Relaxed structures: RuCo2Ni3Al6

One point defect at a time was put into RuCo2Ni3Al6: Co vacancy (14-fold site); Ni vacancy (site 2 of 3); Co-on-Ni antisite (site 3 of 3). The perfect cell has 24 atoms. Its lattice was held, and the atoms relaxed.

A neutral Co vacancy (14-fold site) in RuCo2Ni3Al6 (I4mm), 24-atom cell, spin-polarized, relaxed in r2SCAN:
23
Lattice="-4.045 -4.045 0 -4.045 4.045 0 2.0225 -2.0225 -8.7838" pbc="T T T"
Al -2.064 -4.047 -8.761
Al -4.047 -2.064 -8.761
Al 0.002 -1.981 -8.761
Al -1.981 0.002 -8.761
Co -4.045 0 -7.373
Ni -2.022 -2.022 -7.316
Ni -2.022 2.022 -7.317
Al -2.043 -4.047 -5.922
Al -4.047 -2.043 -5.922
Al 0.002 -2.002 -5.922
Al -2.002 0.002 -5.922
Ru -2.022 -2.022 -4.423
Ni -4.045 0 -4.432
Ni 0 0 -4.353
Ru -2.022 2.022 -4.417
Al -4.038 -2.012 -2.876
Al -6.057 0.007 -2.876
Al -2.033 -0.007 -2.876
Al -4.052 2.012 -2.876
Co -2.022 2.022 -1.489
Co -2.022 -2.022 -1.441
Ni -4.045 0 -1.381
Ni 0 0 -1.398

A neutral Co vacancy (14-fold site) in RuCo2Ni3Al6 (I4mm), 24-atom cell, spin-polarized, relaxed in PBEsol:
23
Lattice="-4.0419 -4.0419 0 -4.0419 4.0419 0 2.0209 -2.0209 -8.6994" pbc="T T T"
Al -2.077 -4.043 -8.671
Al -4.043 -2.077 -8.671
Al 0.001 -1.965 -8.671
Al -1.965 0.001 -8.671
Co -4.042 0 -7.34
Ni -2.021 2.021 -7.255
Ni -2.021 -2.021 -7.242
Al -2.045 -4.04 -5.877
Al -4.04 -2.045 -5.877
Al -0.002 -1.997 -5.877
Al -1.997 -0.002 -5.877
Ru -2.021 -2.021 -4.352
Ni -4.042 0 -4.424
Ru -2.021 2.021 -4.376
Ni 0 0 -4.311
Al -4.038 -2.007 -2.841
Al -6.049 0.003 -2.841
Al -2.035 -0.003 -2.841
Al -4.045 2.007 -2.841
Co -2.021 2.021 -1.488
Co -2.021 -2.021 -1.41
Ni 0 0 -1.37
Ni -4.042 0 -1.344

A neutral Ni vacancy (site 2 of 3) in RuCo2Ni3Al6 (I4mm), 24-atom cell, spin-polarized, relaxed in r2SCAN:
23
Lattice="-4.045 -4.045 0 -4.045 4.045 0 2.0225 -2.0225 -8.7838" pbc="T T T"
Co 0 0 -7.399
Ni -2.022 -2.022 -7.29
Co -4.045 0 -7.347
Ni -2.022 2.022 -7.307
Al -2.056 -4.046 -5.89
Al -4.046 -2.056 -5.89
Al 0.001 -1.989 -5.89
Al -1.989 0.001 -5.89
Ru -2.022 -2.022 -4.387
Ni -4.045 0 -4.422
Ru -2.022 2.022 -4.388
Al -4.046 -2.038 -2.887
Al -6.083 -0.001 -2.887
Al -2.007 0.001 -2.887
Al -4.044 2.038 -2.887
Co -2.022 -2.022 -1.474
Co -2.022 2.022 -1.468
Ni -4.045 0 -1.435
Ni 0 0 -1.382
Al -4.037 -2.013 0
Al -6.058 0.008 0
Al -2.032 -0.008 0
Al -4.053 2.013 0

A neutral Ni vacancy (site 2 of 3) in RuCo2Ni3Al6 (I4mm), 24-atom cell, spin-polarized, relaxed in PBEsol:
23
Lattice="-4.0419 -4.0419 0 -4.0419 4.0419 0 2.0209 -2.0209 -8.6994" pbc="T T T"
Al -2.014 -4.03 -8.697
Al -4.03 -2.014 -8.697
Al -0.011 -2.028 -8.697
Al -2.028 -0.011 -8.697
Co 0 0 -7.375
Co -4.042 0 -7.304
Ni -2.021 -2.021 -7.207
Ni -2.021 2.021 -7.229
Al -2.071 -4.042 -5.834
Al -4.042 -2.071 -5.834
Al 0 -1.971 -5.834
Al -1.971 0 -5.834
Ni -4.042 0 -4.405
Ru -2.021 -2.021 -4.329
Ru -2.021 2.021 -4.339
Al -4.043 -2.043 -2.857
Al -6.085 -0.001 -2.857
Al -1.999 0.001 -2.857
Al -4.041 2.043 -2.857
Co -2.021 2.021 -1.453
Co -2.021 -2.021 -1.438
Ni -4.042 0 -1.425
Ni 0 0 -1.347

A neutral Co-on-Ni antisite (site 3 of 3) in RuCo2Ni3Al6 (I4mm), 24-atom cell, spin-polarized, relaxed in r2SCAN:
24
Lattice="-4.045 -4.045 0 -4.045 4.045 0 2.0225 -2.0225 -8.7838" pbc="T T T"
Co -4.045 0 -7.361
Co 0 0 -7.357
Ni -2.022 -2.022 -7.328
Ni -2.022 2.022 -7.32
Al -2.023 -4.044 -5.906
Al -4.044 -2.023 -5.906
Al -0.001 -2.022 -5.906
Al -2.022 -0.001 -5.906
Ru -2.022 -2.022 -4.386
Ni -4.045 0 -4.4
Ni 0 0 -4.401
Ru -2.022 2.022 -4.391
Al -4.046 -2.034 -2.861
Al -6.079 -0.001 -2.861
Al -2.011 0.001 -2.861
Al -4.044 2.034 -2.861
Co -2.022 -2.022 -1.452
Co -2.022 2.022 -1.453
Ni -4.045 0 -1.424
Co 0 0 -1.43
Al -4.046 -2.035 -0.017
Al -6.08 -0.001 -0.017
Al -2.01 0.001 -0.017
Al -4.044 2.035 -0.017

A neutral Co-on-Ni antisite (site 3 of 3) in RuCo2Ni3Al6 (I4mm), 24-atom cell, spin-polarized, relaxed in PBEsol:
24
Lattice="-4.0419 -4.0419 0 -4.0419 4.0419 0 2.0209 -2.0209 -8.6994" pbc="T T T"
Co -4.042 0 -7.319
Co 0 0 -7.306
Ni -2.021 -2.021 -7.246
Ni -2.021 2.021 -7.248
Al -2.017 -4.039 -5.856
Al -4.039 -2.017 -5.856
Al -0.003 -2.025 -5.856
Al -2.025 -0.003 -5.856
Ni -4.042 0 -4.378
Ni 0 0 -4.373
Ru -2.021 -2.021 -4.336
Ru -2.021 2.021 -4.346
Al -4.043 -2.028 -2.836
Al -6.07 -0.001 -2.836
Al -2.014 0.001 -2.836
Al -4.041 2.028 -2.836
Co -2.021 -2.021 -1.421
Ni -4.042 0 -1.403
Co 0 0 -1.406
Co -2.021 2.021 -1.423
Al -4.043 -2.029 -0.005
Al -6.07 -0.001 -0.005
Al -2.013 0.001 -0.005
Al -4.041 2.029 -0.005
